Relaxed structures: ScZr2Fe

Films of ScZr2Fe were cut with (001), (100) or (110) faces. Each has the bulk's composition, and bare surfaces. Indices refer to the conventional cell of the ordered crystal (Pnma). The in-plane lattice was held at the bulk's, and all atoms relaxed.

The (001) surface of ScZr2Fe (Pnma), 8.5 Å film, relaxed in r2SCAN:
24
Lattice="6.3118 0 0 0 8.9074 0 0 0 20.525" pbc="T T F"
Fe 2.376 2.227 6.607
Zr 4.226 0.715 7.04
Zr 4.226 3.738 7.04
Sc 6.123 6.681 6.956
Zr 1.158 0.531 7.949
Zr 1.158 3.923 7.949
Sc 2.986 6.681 8.147
Fe 5.616 2.227 8.336
Fe 0.741 6.681 9.145
Sc 3.326 2.227 9.693
Zr 5.163 5.004 9.771
Zr 5.163 8.357 9.771
Sc 0.17 2.227 10.832
Zr 2.007 5.004 10.754
Zr 2.007 8.357 10.754
Fe 3.896 6.681 11.38
Fe 2.46 2.227 12.189
Sc 6.142 6.681 12.378
Zr 4.314 0.531 12.576
Zr 4.314 3.923 12.576
Zr 1.07 0.715 13.485
Zr 1.07 3.738 13.485
Sc 2.967 6.681 13.569
Fe 5.532 2.227 13.918

The (001) surface of ScZr2Fe (Pnma), 8.5 Å film, relaxed in PBEsol:
24
Lattice="6.2753 0 0 0 8.7574 0 0 0 20.525" pbc="T T F"
Fe 2.39 2.189 6.681
Sc 6.089 6.568 7.011
Zr 4.219 0.674 7.06
Zr 4.219 3.704 7.06
Zr 1.154 0.525 7.987
Zr 1.154 3.854 7.987
Sc 2.966 6.568 8.181
Fe 5.564 2.189 8.399
Fe 0.731 6.568 9.188
Sc 3.3 2.189 9.676
Zr 5.115 4.911 9.757
Zr 5.115 8.225 9.757
Sc 0.163 2.189 10.849
Zr 1.977 4.911 10.768
Zr 1.977 8.225 10.768
Fe 3.869 6.568 11.337
Fe 2.426 2.189 12.126
Sc 6.104 6.568 12.344
Zr 4.292 0.525 12.538
Zr 4.292 3.854 12.538
Zr 1.082 0.674 13.465
Zr 1.082 3.704 13.465
Sc 2.951 6.568 13.514
Fe 5.528 2.189 13.844

The (100) surface of ScZr2Fe (Pnma), 9.4 Å film, relaxed in r2SCAN:
24
Lattice="8.9074 0 0 0 5.7202 0 0 0 21.9608" pbc="T T F"
Sc 6.681 3.834 6.712
Fe 2.227 5.322 7.05
Zr 4.936 0.893 7.369
Zr 8.425 0.893 7.369
Zr 0.659 3.917 8.389
Zr 3.795 3.917 8.389
Fe 6.681 2.182 8.504
Sc 2.227 0.805 9.143
Sc 6.681 4.919 9.549
Fe 2.227 3.339 10.209
Zr 4.987 1.871 10.409
Zr 8.374 1.871 10.409
Zr 0.533 4.731 11.552
Zr 3.92 4.731 11.552
Fe 6.681 0.479 11.751
Sc 2.227 2.059 12.412
Sc 6.681 3.666 12.818
Fe 2.227 5.042 13.457
Zr 5.112 1.057 13.572
Zr 8.249 1.057 13.572
Zr 0.482 3.753 14.592
Zr 3.972 3.753 14.592
Fe 6.681 2.462 14.911
Sc 2.227 0.974 15.249

The (100) surface of ScZr2Fe (Pnma), 9.4 Å film, relaxed in PBEsol:
24
Lattice="8.7574 0 0 0 5.6417 0 0 0 21.9608" pbc="T T F"
Sc 6.568 3.783 6.711
Fe 2.189 5.278 7.099
Zr 4.818 0.884 7.41
Zr 8.318 0.884 7.41
Zr 0.628 3.832 8.385
Zr 3.75 3.832 8.385
Fe 6.568 2.183 8.515
Sc 2.189 0.786 9.202
Sc 6.568 4.852 9.548
Fe 2.189 3.289 10.209
Zr 4.903 1.848 10.423
Zr 8.234 1.848 10.423
Zr 0.524 4.669 11.538
Zr 3.855 4.669 11.538
Fe 6.568 0.469 11.752
Sc 2.189 2.031 12.413
Sc 6.568 3.607 12.759
Fe 2.189 5.004 13.446
Zr 5.007 1.011 13.576
Zr 8.129 1.011 13.576
Zr 0.44 3.704 14.55
Zr 3.939 3.704 14.55
Fe 6.568 2.457 14.862
Sc 2.189 0.962 15.25

The (110) surface of ScZr2Fe (Pnma), 7.7 Å film, relaxed in r2SCAN:
24
Lattice="5.7202 0 0 0 10.9168 0 0 0 20.4808" pbc="T T F"
Zr 3.611 7.305 6.945
Sc 3.68 10.809 6.86
Zr 5.709 4.7 7.615
Fe 2.77 5.485 7.904
Fe 2.397 9.396 8.054
Sc 2.941 3.214 8.196
Zr 0.93 0.663 8.308
Zr 1.309 7.285 8.87
Fe 5.629 2.943 9.217
Sc 4.707 9.08 9.256
Zr 3.828 0.92 9.78
Zr 4.332 6.006 9.985
Zr 1.388 4.717 10.496
Zr 1.893 9.802 10.701
Sc 1.014 1.643 11.224
Fe 0.092 7.78 11.264
Zr 4.411 3.438 11.611
Zr 4.79 10.06 12.172
Sc 2.779 7.509 12.285
Fe 3.323 1.327 12.427
Fe 2.951 5.238 12.577
Zr 0.011 6.023 12.866
Zr 2.109 3.418 13.536
Sc 2.04 10.831 13.621

The (110) surface of ScZr2Fe (Pnma), 7.7 Å film, relaxed in PBEsol:
24
Lattice="5.6417 0 0 0 10.7737 0 0 0 20.4808" pbc="T T F"
Sc 3.671 10.722 6.889
Zr 3.621 7.258 6.966
Zr 5.629 4.675 7.623
Fe 2.761 5.426 7.917
Fe 2.372 9.301 8.066
Sc 2.89 3.164 8.223
Zr 0.931 0.658 8.319
Zr 1.325 7.197 8.896
Fe 5.563 2.899 9.194
Sc 4.653 8.964 9.27
Zr 3.78 0.905 9.787
Zr 4.275 5.93 9.999
Zr 1.366 4.652 10.482
Zr 1.862 9.678 10.694
Sc 0.989 1.618 11.211
Fe 0.079 7.683 11.287
Zr 4.317 3.385 11.584
Zr 4.711 9.924 12.162
Sc 2.752 7.418 12.258
Fe 3.269 1.281 12.415
Fe 2.881 5.157 12.564
Zr 0.013 5.907 12.858
Zr 2.02 3.324 13.515
Sc 1.971 10.634 13.592
